Computed properties of Pb6Te3SeBr4 (P1)

This crystal was derived from Pb3S2Br2 (C2/m) by replacing S by Te, then replacing 25% of the Te by Se in an ordered pattern.

Method
VASP relaxed the cell in r2SCAN, with PBE PAW potentials (Se, Br, Te, Pb_d), a 450 eV cutoff, Gaussian smearing of 0.02 eV. That geometry also served for G0W0@r2SCAN (VASP).

Computing times, on virtual CPUs of a shared AMD EPYC server
Method | k-points | One run
r2SCAN (VASP) | 3×3×3 | 5.5 min on 6 CPUs
revTPSS (VASP) | 3×3×3 | 6.2 min on 6 CPUs
HSE06 (VASP) | 2×2×2 | 5.9 min on 16 CPUs
G0W0@r2SCAN (VASP) | 2×2×2 | 24 min on 16 CPUs
evGW@r2SCAN (VASP) | 2×1×1 | 7.3 min on 16 CPUs
One run is the wall time to compute the 14-atom cell from scratch, at fixed geometry with those k-points, plus any analysis of its bands, orbitals and charges, which differs between methods.

The G0W0@r2SCAN gap is rough, as its basis and k-mesh aren't fully converged. Spin-orbit coupling is left out of the properties listed below, though the crystal holds Pb and Te. The formation energy's elemental references include the Br2 molecule.

Structure
The crystal is triclinic (P1). Its primitive cell in POSCAR format:
Pb6Te3SeBr4
1.0
2.2608 7.5032 0.0208
-4.5233 -1.8588 7.7256
4.5284 -1.8613 7.728
Se Te Br Pb
1 3 4 6
Direct
0.7388 0.2352 0.8697
0.7596 0.7589 0.3767
0.2339 0.746 0.1291
0.242 0.2445 0.6245
0.2658 0.2493 0.1081
0.2824 0.7412 0.6073
0.7358 0.7569 0.8921
0.7328 0.2592 0.3928
0.9934 0.0093 0.9976
0.9983 0.4976 0.5097
0.4935 0.5111 0.2602
0.4935 0.0034 0.7611
0.5164 0.4829 0.7454
0.5138 0.0044 0.2258

Properties
Property | Method and value
Band gap (eV) | r2SCAN gives 1.43, G0W0@r2SCAN gives 1.70
Formation energy (eV/atom) | r2SCAN gives −0.800
Volume per atom (Å³) | r2SCAN gives 37.51
Harmonic-mean electron mass (m_e) | r2SCAN gives 0.286

In r2SCAN the gap is direct in this ordered cell; the valence edge is mainly Te p and Pb s; the conduction edge is mainly Pb p. evGW@r2SCAN tends to overestimate gaps. The self-consistent evGW@r2SCAN in the program VASP gives a band gap of 1.68 eV. PBEsol in the program GPAW disagrees on the band gap, giving 0.98 eV.

Stability
At 0 K, the machine-learned potential PET-MAD-S 1.6 finds no imaginary vibration in a supercell of 28 atoms. Its r2SCAN energy of mixing from Pb3Te2Br2 and Pb3Se2Br2 in the C2/m structure is +4 meV/atom.